In4AlAs2NSb2 (Cm)

This crystal was derived from In4GaAs3Sb2 (Cm; itself made from InAs by substitution) by replacing Ga by Al, then replacing 33.3% of the As by N in an ordered pattern.

The geometry is from r2SCAN (our DFT code, 500 eV cutoff) under symmetry constraints. Values from PBEsol (our DFT code) and the machine-learned potential PET-OMat-S follow a separate relaxation.

Computing times, on virtual CPUs of a shared Intel Xeon server
Method | k-points | One run
r2SCAN (our DFT code) | 8×8×8 | 2.7 min on 12 CPUs
r2SCAN (VASP) | 8×8×8 | not given
PBEsol (our DFT code) | 8×8×8 | 4.9 min on 6 CPUs
HSE06 (our DFT code) | 8×8×8 | 5.9 min on 16 CPUs
PET-OMat-S | n/a | 2.5 s on 1 CPU
One run is the wall time to compute the 10-atom cell from scratch, at fixed geometry with those k-points, plus any analysis of its bands, orbitals and charges, which differs between methods.

A machine-learned potential finds that this structure, once disturbed, distorts and gains at least 63 meV per atom. The density of states is a broadened average over interpolated bands, and can be 20% or more from the value at the Fermi level itself.

The crystal is monoclinic (Cm). Its primitive cell in fractional coordinates:
a, b, c = 4.146, 7.344, 9.305 Å; α, β, γ = 76.01°, 102.87°, 106.4°
Al 0.5635 0.0203 0.1068
N 0.0137 0.0003 0.0271
As 0.2116 0.6231 0.8001
As 0.5822 0.8071 0.3574
In 0.0313 0.2364 0.8263
In 0.1837 0.8396 0.5278
In 0.3956 0.4363 0.3548
In 0.8353 0.7222 0.9485
Sb 0.4107 0.1889 0.6325
Sb 0.7723 0.3757 0.1688

At 0 K, PET-OMat-S finds it unstable, with imaginary vibration at the zone centre (down to 133i cm⁻¹).

Property | r2SCAN | PBEsol | PET-OMat-S
Formation energy (eV/atom) | −0.169 | −0.038 | −0.054
Volume per atom (Å³) | 26.01 | 25.57 | 26.78
Density of states within 0.4 eV of E_F (states/eV per atom) | 0.08 | 0.14 | n/a

It has no band gap in r2SCAN. It has none in HSE06 either.